Relaxed structures: ZnAlInSe4

One point defect at a time was put into ZnAlInSe4: Al vacancy; Al-on-In antisite; Cu interstitial. The perfect cell has 35 atoms. Its lattice was held, and the atoms relaxed.

A neutral Al vacancy in ZnAlInSe4 (I-4), 35-atom cell, spin-polarized, relaxed in r2SCAN:
{"group": "I-4", "cell": {"a": 12.504, "c": 11.502}, "sites": [["Al", "8g", 0.1, 0.2997, 0.0018], ["In", "2d", 0, 0.5, 0.75], ["In", "8g", 0.104, 0.8035, 0.2535], ["Se", "8g", 0.0331, 0.1477, 0.6166], ["Se", "8g", 0.0486, 0.6361, 0.376], ["Se", "8g", 0.0498, 0.6661, 0.8747], ["Se", "8g", 0.0619, 0.1487, 0.1251], ["Se", "8g", 0.235, 0.752, 0.6212], ["Zn", "2a", 0, 0, 0], ["Zn", "8g", 0.0992, 0.299, 0.504]]}

A neutral Al vacancy in ZnAlInSe4 (I-4), 35-atom cell, spin-polarized, relaxed in PBE (doubtful):
{"group": "I-4", "cell": {"a": 12.61, "c": 11.631}, "sites": [["Al", "8g", 0.0997, 0.2998, 0.0014], ["In", "2d", 0, 0.5, 0.75], ["In", "8g", 0.1047, 0.8047, 0.255], ["Se", "8g", 0.0339, 0.1471, 0.6136], ["Se", "8g", 0.0483, 0.6347, 0.376], ["Se", "8g", 0.0502, 0.6677, 0.8736], ["Se", "8g", 0.0623, 0.1489, 0.1254], ["Se", "8g", 0.2337, 0.7523, 0.6218], ["Zn", "2a", 0, 0, 0], ["Zn", "8g", 0.0992, 0.2989, 0.5044]]}

A neutral Cu interstitial in ZnAlInSe4 (I-4), 35-atom cell, relaxed in r2SCAN:
{"group": "I-4", "cell": {"a": 12.504, "c": 11.502}, "sites": [["Al", "2c", 0, 0.5, 0.25], ["Al", "8g", 0.0977, 0.7975, 0.7494], ["Cu", "2a", 0, 0, 0], ["In", "2b", 0, 0, 0.5], ["In", "8g", 0.1015, 0.3062, 0.9959], ["Se", "8g", 0.0307, 0.6527, 0.373], ["Se", "8g", 0.0489, 0.1417, 0.1299], ["Se", "8g", 0.0527, 0.1674, 0.6266], ["Se", "8g", 0.0688, 0.6468, 0.8742], ["Se", "8g", 0.2311, 0.2502, 0.3738], ["Zn", "2d", 0, 0.5, 0.75], ["Zn", "8g", 0.1055, 0.7975, 0.2524]]}

A neutral Cu interstitial in ZnAlInSe4 (I-4), 35-atom cell, relaxed in PBE:
36
Lattice="2.8197 8.4592 5.8154 -8.4592 2.8197 5.8154 -2.8197 -8.4592 5.8154" pbc="T T T"
In -2.718 0.092 2.821
Se -1.157 1.596 4.347
Se 1.218 4.152 4.337
Se -4.285 -1.435 4.379
Zn -2.722 -2.834 5.807
Al -5.647 0.05 5.783
Zn -2.835 2.793 5.751
Al 0.049 5.718 5.775
Se -4.057 -4.387 7.217
Se -7.152 -1.181 7.217
Se -1.525 -1.156 7.211
Se -4.081 1.219 7.221
Se -1.435 4.356 7.179
Se -7.166 4.471 7.227
Se 1.597 6.88 7.227
In -5.671 2.799 8.636
In -5.604 -2.784 8.686
In 0.091 2.789 8.737
Cu -2.785 5.675 8.686
Se -1.58 1.295 10.146
Se -3.989 10.057 10.146
Se -7.207 -4.331 10.156
Se -9.608 -1.261 10.153
Se -4.002 -1.236 10.156
Se -7.232 1.296 10.162
Se -4.105 4.326 10.195
Zn -11.244 -5.604 11.594
Al -8.438 -2.827 11.591
Zn -5.554 0.098 11.567
Al -2.742 2.842 11.598
Al -8.424 2.856 11.595
Zn -5.667 5.726 11.622
Se -6.954 -1.464 12.994
Se -4.308 1.673 13.036
Se -6.864 4.048 13.027
In -8.481 0.103 14.553
